Relaxed structures: CoTeO3

Films of CoTeO3 with (001) faces were cut to different thicknesses. Each has the bulk's composition, and bare surfaces. The in-plane lattice was held at the bulk's, and all atoms relaxed.

The (001) surface of CoTeO3 (Pnma), 5.3 Å film, spin-polarized, not the ground state, relaxed in HSE06:
20
Lattice="6.0181 0 0 0 7.5203 0 0 0 17.2819" pbc="T T F"
Te 2.289 1.88 6.419
Te 2.526 5.64 6.419
O 1.108 0.472 6.773
O 1.108 3.289 6.773
O 3.706 4.232 6.773
O 3.706 7.049 6.773
O 3.083 1.88 8.141
O 1.732 5.64 8.141
Co 0.903 0 8.641
Co 3.912 0 8.641
Co 0.903 3.76 8.641
Co 3.912 3.76 8.641
O 0.074 1.88 9.141
O 4.741 5.64 9.141
O 4.117 0.472 10.509
O 4.117 3.289 10.509
O 0.697 4.232 10.509
O 0.697 7.049 10.509
Te 5.298 1.88 10.863
Te 5.535 5.64 10.863

The (001) surface of CoTeO3 (Pnma), 5.3 Å film, spin-polarized, not the ground state, relaxed in PBEsol (doubtful):
20
Lattice="5.9765 0 0 0 7.2941 0 0 0 17.2819" pbc="T T F"
Te 2.45 1.824 6.473
Te 2.331 5.471 6.473
O 1.165 0.428 6.867
O 1.165 3.22 6.867
O 3.616 4.075 6.867
O 3.616 6.867 6.867
O 3.506 1.824 8.138
O 1.275 5.471 8.138
Co 0.896 0 8.641
Co 3.885 0 8.641
Co 0.896 3.647 8.641
Co 3.885 3.647 8.641
O 0.517 1.824 9.144
O 4.264 5.471 9.144
O 4.153 0.428 10.415
O 4.153 3.22 10.415
O 0.628 4.075 10.414
O 0.628 6.867 10.414
Te 5.439 1.824 10.809
Te 5.319 5.471 10.809

The (001) surface of CoTeO3 (Pnma), 5.3 Å film, spin-polarized, not the ground state, relaxed in r2SCAN:
20
Lattice="6.016 0 0 0 7.4745 0 0 0 17.2819" pbc="T T F"
Te 2.3 1.869 6.411
Te 2.512 5.606 6.411
O 1.1 0.461 6.78
O 1.1 3.277 6.78
O 3.712 4.198 6.78
O 3.712 7.014 6.78
O 3.105 1.869 8.143
O 1.707 5.606 8.143
Co 0.902 0 8.641
Co 3.91 0 8.641
Co 0.902 3.737 8.641
Co 3.91 3.737 8.641
O 0.097 1.869 9.139
O 4.715 5.606 9.139
O 4.108 0.461 10.502
O 4.108 3.277 10.502
O 0.704 4.198 10.502
O 0.704 7.014 10.502
Te 5.308 1.869 10.871
Te 5.52 5.606 10.871

The (001) surface of CoTeO3 (Pnma), 7.9 Å film, spin-polarized, not the ground state, relaxed in HSE06:
30
Lattice="6.0181 0 0 0 7.5203 0 0 0 19.9172" pbc="T T F"
O 2.034 0.532 6.329
O 2.034 3.228 6.329
Te 3.152 5.64 6.866
Te 3.179 1.88 6.984
O 1.24 5.64 7.125
Co 0.635 0.052 7.538
Co 0.635 3.708 7.538
O 3.822 4.304 8.018
O 3.822 6.977 8.018
O 5.883 1.88 8.152
O 2.682 1.88 8.819
O 1.114 4.233 9.445
O 1.114 7.047 9.445
Te 5.911 5.64 9.876
Co 3.009 0 9.959
Te 0.107 1.88 10.041
Co 3.009 3.76 9.959
O 4.904 0.473 10.473
O 4.904 3.287 10.473
O 3.336 5.64 11.098
O 0.135 5.64 11.765
O 2.196 0.543 11.899
O 2.196 3.217 11.899
Co 5.383 3.813 12.379
Co 5.383 7.468 12.379
O 4.778 1.88 12.792
Te 2.839 5.64 12.933
Te 2.866 1.88 13.051
O 3.984 4.292 13.588
O 3.984 6.988 13.588

The (001) surface of CoTeO3 (Pnma), 7.9 Å film, spin-polarized, not the ground state, relaxed in PBEsol:
30
Lattice="5.9765 0 0 0 7.2941 0 0 0 19.9172" pbc="T T F"
O 2.011 0.452 6.421
O 2.011 3.195 6.421
Te 3.151 5.471 6.867
Te 3.203 1.824 7.113
O 1.128 5.471 7.189
Co 0.619 3.677 7.577
Co 0.619 7.264 7.577
O 0.009 1.824 8.086
O 3.824 4.127 8.081
O 3.824 6.814 8.081
O 2.759 1.824 9.018
O 1.132 4.049 9.448
O 1.132 6.892 9.448
Te 5.754 5.471 9.865
Co 2.988 0 9.959
Co 2.988 3.647 9.959
Te 0.223 1.824 10.053
O 4.845 0.402 10.469
O 4.845 3.245 10.469
O 3.217 5.471 10.9
O 2.153 0.48 11.837
O 2.153 3.167 11.837
O 5.968 5.471 11.831
Co 5.357 0.03 12.341
Co 5.357 3.617 12.341
O 4.848 1.824 12.728
Te 2.774 5.471 12.804
Te 2.826 1.824 13.051
O 3.966 4.099 13.497
O 3.966 6.842 13.497

The (001) surface of CoTeO3 (Pnma), 7.9 Å film, spin-polarized, not the ground state, relaxed in r2SCAN:
30
Lattice="6.016 0 0 0 7.4745 0 0 0 19.9172" pbc="T T F"
O 2.038 0.519 6.346
O 2.038 3.219 6.346
Te 3.169 5.606 6.86
Te 3.208 1.869 7.005
O 1.239 5.606 7.117
Co 0.637 0.041 7.54
Co 0.637 3.696 7.54
O 3.827 4.265 8.042
O 3.827 6.947 8.042
O 5.913 1.869 8.138
O 2.72 1.869 8.859
O 1.127 4.198 9.443
O 1.127 7.014 9.443
Te 5.89 5.606 9.866
Co 3.008 0 9.959
Co 3.008 3.737 9.959
Te 0.126 1.869 10.052
O 4.889 0.461 10.474
O 4.889 3.276 10.474
O 3.296 5.606 11.058
O 0.103 5.606 11.779
O 2.189 0.527 11.876
O 2.189 3.21 11.876
Co 5.379 3.778 12.377
Co 5.379 7.433 12.377
O 4.777 1.869 12.8
Te 2.808 5.606 12.912
Te 2.847 1.869 13.057
O 3.978 4.256 13.571
O 3.978 6.956 13.571
